Relaxed structures: Sr2Pt3AuSi4

One point defect at a time was put into Sr2Pt3AuSi4: Si vacancy (site 2 of 3); Au vacancy; Pt-on-Au antisite. The perfect cell has 40 atoms. Its lattice was held, and the atoms relaxed.

A neutral Si vacancy (site 2 of 3) in Sr2Pt3AuSi4 (P-4m2), 40-atom cell, relaxed in r2SCAN:
{"group": "I-4m2", "cell": {"a": 8.666, "c": 19.896}, "sites": [["Au", "8h", 0.2495, 0.2505, 0.25], ["Pt", "2c", 0, 0.5, 0.25], ["Pt", "2d", 0, 0.5, 0.75], ["Pt", "4e", 0, 0, 0.2487], ["Pt", "8i", 0, 0.249, 0.5601], ["Pt", "8i", 0, 0.2638, 0.0599], ["Si", "2b", 0, 0, 0.5], ["Si", "4f", 0, 0.5, 0.5052], ["Si", "8g", 0.2472, 0.2472, 0], ["Si", "8i", 0, 0.2496, 0.1832], ["Si", "8i", 0, 0.2534, 0.6832], ["Sr", "8i", 0, 0.2419, 0.8798], ["Sr", "8i", 0, 0.2479, 0.3773]]}

A neutral Si vacancy (site 2 of 3) in Sr2Pt3AuSi4 (P-4m2), 40-atom cell, relaxed in PBEsol:
{"group": "I-4m2", "cell": {"a": 8.603, "c": 19.803}, "sites": [["Au", "8h", 0.2493, 0.2507, 0.25], ["Pt", "2c", 0, 0.5, 0.25], ["Pt", "2d", 0, 0.5, 0.75], ["Pt", "4e", 0, 0, 0.2488], ["Pt", "8i", 0, 0.2487, 0.5604], ["Pt", "8i", 0, 0.2616, 0.0598], ["Si", "2b", 0, 0, 0.5], ["Si", "4f", 0, 0.5, 0.5049], ["Si", "8g", 0.2475, 0.2475, 0], ["Si", "8i", 0, 0.2498, 0.1827], ["Si", "8i", 0, 0.2526, 0.683], ["Sr", "8i", 0, 0.2424, 0.8797], ["Sr", "8i", 0, 0.2485, 0.3777]]}

A neutral Au vacancy in Sr2Pt3AuSi4 (P-4m2), 40-atom cell, relaxed in r2SCAN:
{"group": "I-4m2", "cell": {"a": 8.666, "c": 19.896}, "sites": [["Au", "2a", 0, 0, 0], ["Au", "4f", 0, 0.5, 0.5009], ["Pt", "8g", 0.2451, 0.2451, 0.5], ["Pt", "8i", 0, 0.2489, 0.6894], ["Pt", "8i", 0, 0.2505, 0.1907], ["Si", "2c", 0, 0.5, 0.25], ["Si", "2d", 0, 0.5, 0.75], ["Si", "4e", 0, 0, 0.2497], ["Si", "8h", 0.2498, 0.2502, 0.75], ["Si", "8i", 0, 0.2472, 0.0668], ["Si", "8i", 0, 0.2496, 0.5624], ["Sr", "8i", 0, 0.2469, 0.3748], ["Sr", "8i", 0, 0.2508, 0.8725]]}

A neutral Au vacancy in Sr2Pt3AuSi4 (P-4m2), 40-atom cell, relaxed in PBEsol:
{"group": "I-4m2", "cell": {"a": 8.603, "c": 19.803}, "sites": [["Au", "2b", 0, 0, 0.5], ["Au", "4f", 0, 0.5, 0.0007], ["Pt", "8g", 0.2468, 0.2468, 0], ["Pt", "8i", 0, 0.2489, 0.1887], ["Pt", "8i", 0, 0.2503, 0.6904], ["Si", "2c", 0, 0.5, 0.25], ["Si", "2d", 0, 0.5, 0.75], ["Si", "4e", 0, 0, 0.2501], ["Si", "8h", 0.2495, 0.2505, 0.25], ["Si", "8i", 0, 0.2476, 0.5672], ["Si", "8i", 0, 0.2479, 0.0625], ["Sr", "8i", 0, 0.2474, 0.8745], ["Sr", "8i", 0, 0.251, 0.3723]]}

A neutral Pt-on-Au antisite in Sr2Pt3AuSi4 (P-4m2), 40-atom cell, relaxed in r2SCAN:
{"group": "I-4m2", "cell": {"a": 8.666, "c": 19.896}, "sites": [["Au", "2a", 0, 0, 0], ["Au", "4f", 0, 0.5, 0.0002], ["Pt", "2b", 0, 0, 0.5], ["Pt", "8g", 0.2431, 0.2431, 0.5], ["Pt", "8i", 0, 0.2494, 0.6903], ["Pt", "8i", 0, 0.2495, 0.1905], ["Si", "2c", 0, 0.5, 0.25], ["Si", "2d", 0, 0.5, 0.75], ["Si", "4e", 0, 0, 0.2497], ["Si", "8h", 0.2496, 0.2504, 0.75], ["Si", "8i", 0, 0.2423, 0.5655], ["Si", "8i", 0, 0.2481, 0.0655], ["Sr", "8i", 0, 0.2504, 0.8733], ["Sr", "8i", 0, 0.252, 0.3719]]}

A neutral Pt-on-Au antisite in Sr2Pt3AuSi4 (P-4m2), 40-atom cell, relaxed in PBEsol:
{"group": "I-4m2", "cell": {"a": 8.603, "c": 19.803}, "sites": [["Au", "2b", 0, 0, 0.5], ["Au", "4f", 0, 0.5, 0.0003], ["Pt", "2a", 0, 0, 0], ["Pt", "8g", 0.2442, 0.2442, 0], ["Pt", "8i", 0, 0.2495, 0.19], ["Pt", "8i", 0, 0.2497, 0.69], ["Si", "2c", 0, 0.5, 0.25], ["Si", "2d", 0, 0.5, 0.75], ["Si", "4e", 0, 0, 0.2504], ["Si", "8h", 0.2498, 0.2502, 0.25], ["Si", "8i", 0, 0.2427, 0.0661], ["Si", "8i", 0, 0.2484, 0.5659], ["Sr", "8i", 0, 0.2503, 0.373], ["Sr", "8i", 0, 0.2518, 0.8719]]}
